Relaxed structures: Ga2AlPAs2

Films of Ga2AlPAs2 with (11-20) faces were cut to different thicknesses. Each has the bulk's composition, and bare surfaces. Indices refer to the conventional cell of the ordered crystal (P3m1). The in-plane lattice was held at the bulk's, and all atoms relaxed.

Ga2AlPAs2 (P3m1), relaxed in PBEsol (VASP):
{"group": "P3m1", "cell": {"a": 3.957, "c": 9.688}, "sites": [["Al", "1b", "1/3", "2/3", 0.3271], ["As", "1a", 0, 0, 0.7532], ["As", "1c", "2/3", "1/3", 0.4141], ["Ga", "1a", 0, 0, 0.006], ["Ga", "1c", "2/3", "1/3", 0.6669], ["P", "1b", "1/3", "2/3", 0.0826]]}

The (11-20) surface of Ga2AlPAs2 (P3m1), 4.0 Å film, relaxed in PBEsol (VASP):
12
Lattice="9.6875 0 0 0 6.8529 0 0 0 14.9784" pbc="T T F"
As 2.29 3.57 6.213
As 5.534 5.907 6.199
P 8.75 1.339 6.401
Ga 0.103 3.254 7.22
Ga 3.35 5.525 7.201
Al 6.613 0.963 7.269
Al 6.613 4.39 7.71
Ga 3.35 2.098 7.777
Ga 0.103 6.68 7.758
P 8.75 4.766 8.578
As 2.29 0.144 8.766
As 5.534 2.481 8.779

The (11-20) surface of Ga2AlPAs2 (P3m1), 5.9 Å film, relaxed in PBEsol (VASP):
18
Lattice="9.6875 0 0 0 6.8529 0 0 0 16.9567" pbc="T T F"
As 2.396 3.397 6.222
As 5.706 5.672 6.227
P 8.891 1.155 6.369
Ga 3.362 5.537 6.847
Al 6.627 0.968 6.883
Ga 0.07 3.253 6.907
As 2.287 0.162 8.478
Ga 9.494 0.172 8.478
Ga 3.048 2.517 8.478
As 5.535 2.473 8.478
P 8.767 4.728 8.478
Al 6.373 4.805 8.478
Ga 0.07 3.253 10.05
Al 6.627 0.968 10.073
Ga 3.362 5.537 10.11
P 8.891 1.155 10.588
As 2.396 3.397 10.734
As 5.706 5.672 10.73

The (11-20) surface of Ga2AlPAs2 (P3m1), 7.9 Å film, relaxed in PBEsol (VASP):
24
Lattice="9.6875 0 0 0 6.8529 0 0 0 18.9351" pbc="T T F"
As 2.397 3.392 6.197
As 5.689 5.688 6.172
P 8.904 1.15 6.393
Ga 3.386 5.483 6.935
Al 6.665 0.908 6.99
Ga 0.117 3.211 7.025
Ga 3.136 2.417 8.343
Al 6.418 4.718 8.318
Ga 9.551 0.096 8.406
As 2.323 0.107 8.53
As 5.591 2.414 8.543
P 8.792 4.681 8.532
P 8.792 1.255 10.403
As 2.323 3.533 10.405
As 5.591 5.84 10.392
Ga 9.551 3.523 10.529
Al 6.418 1.292 10.617
Ga 3.136 5.844 10.592
Al 6.665 4.334 11.945
Ga 0.117 6.638 11.91
Ga 3.386 2.056 12.001
P 8.904 4.576 12.542
As 2.397 6.818 12.738
As 5.689 2.262 12.763
